Relaxed structures: HfPtSe2Te2

In HfPtSe2Te2, every Pt atom was replaced by Ti, Mo, Sn or W. Each began in the structure of HfPtSe2Te2, and the atoms and the lattice relaxed within its symmetry.

HfPtSe2Te2 (P3m1), relaxed in r2SCAN+rVV10:
{"group": "P3m1", "cell": {"a": 3.86, "c": 12.185}, "sites": [["Hf", "1a", 0, 0, 0.4797], ["Pt", "1a", 0, 0, 0.0132], ["Se", "1b", "1/3", "2/3", 0.1191], ["Se", "1c", "2/3", "1/3", 0.3596], ["Te", "1b", "1/3", "2/3", 0.63], ["Te", "1c", "2/3", "1/3", 0.8984]]}

HfTiSe2Te2 (P3m1), relaxed in r2SCAN+rVV10:
{"group": "P3m1", "cell": {"a": 3.767, "c": 12.967}, "sites": [["Hf", "1a", 0, 0, 0.4791], ["Se", "1b", "1/3", "2/3", 0.1263], ["Se", "1c", "2/3", "1/3", 0.3628], ["Te", "1b", "1/3", "2/3", 0.6234], ["Te", "1c", "2/3", "1/3", 0.8857], ["Ti", "1a", 0, 0, 0.0227]]}

HfTiSe2Te2 (P3m1), relaxed in rVV10:
{"group": "P3m1", "cell": {"a": 3.803, "c": 12.975}, "sites": [["Hf", "1a", 0, 0, 0.4787], ["Se", "1b", "1/3", "2/3", 0.1284], ["Se", "1c", "2/3", "1/3", 0.36], ["Te", "1b", "1/3", "2/3", 0.626], ["Te", "1c", "2/3", "1/3", 0.8836], ["Ti", "1a", 0, 0, 0.0233]]}

HfMoSe2Te2 (P3m1), unstable to distortion according to a learned potential, relaxed in rVV10:
{"group": "P3m1", "cell": {"a": 3.703, "c": 13.146}, "sites": [["Hf", "1a", 0, 0, 0.4779], ["Mo", "1a", 0, 0, 0.0213], ["Se", "1b", "1/3", "2/3", 0.135], ["Se", "1c", "2/3", "1/3", 0.3569], ["Te", "1b", "1/3", "2/3", 0.6269], ["Te", "1c", "2/3", "1/3", 0.882]]}

HfSnSe2Te2 (P3m1), relaxed in rVV10:
{"group": "P3m1", "cell": {"a": 3.966, "c": 13.084}, "sites": [["Hf", "1a", 0, 0, 0.4792], ["Se", "1b", "1/3", "2/3", 0.141], ["Se", "1c", "2/3", "1/3", 0.3678], ["Sn", "1a", 0, 0, 0.0187], ["Te", "1b", "1/3", "2/3", 0.6201], ["Te", "1c", "2/3", "1/3", 0.8733]]}

HfWSe2Te2 (P3m1), unstable to distortion according to a learned potential, relaxed in rVV10:
{"group": "P3m1", "cell": {"a": 3.71, "c": 13.14}, "sites": [["Hf", "1a", 0, 0, 0.4782], ["Se", "1b", "1/3", "2/3", 0.1344], ["Se", "1c", "2/3", "1/3", 0.3573], ["Te", "1b", "1/3", "2/3", 0.6268], ["Te", "1c", "2/3", "1/3", 0.8827], ["W", "1a", 0, 0, 0.0207]]}

HfSnSe2Te2 (P3m1), held on the lattice of HfPtSe2Te2, relaxed in r2SCAN+rVV10:
{"group": "P3m1", "cell": {"a": 3.863, "c": 12.185}, "sites": [["Hf", "1a", 0, 0, 0.4801], ["Se", "1b", "1/3", "2/3", 0.1437], ["Se", "1c", "2/3", "1/3", 0.3619], ["Sn", "1a", 0, 0, 0.0169], ["Te", "1b", "1/3", "2/3", 0.6282], ["Te", "1c", "2/3", "1/3", 0.8693]]}

HfSnSe2Te2 (P3m1), held on the lattice of HfPtSe2Te2, relaxed in rVV10:
{"group": "P3m1", "cell": {"a": 3.931, "c": 12.031}, "sites": [["Hf", "1a", 0, 0, 0.4796], ["Se", "1b", "1/3", "2/3", 0.1484], ["Se", "1c", "2/3", "1/3", 0.3593], ["Sn", "1a", 0, 0, 0.0178], ["Te", "1b", "1/3", "2/3", 0.6304], ["Te", "1c", "2/3", "1/3", 0.8645]]}
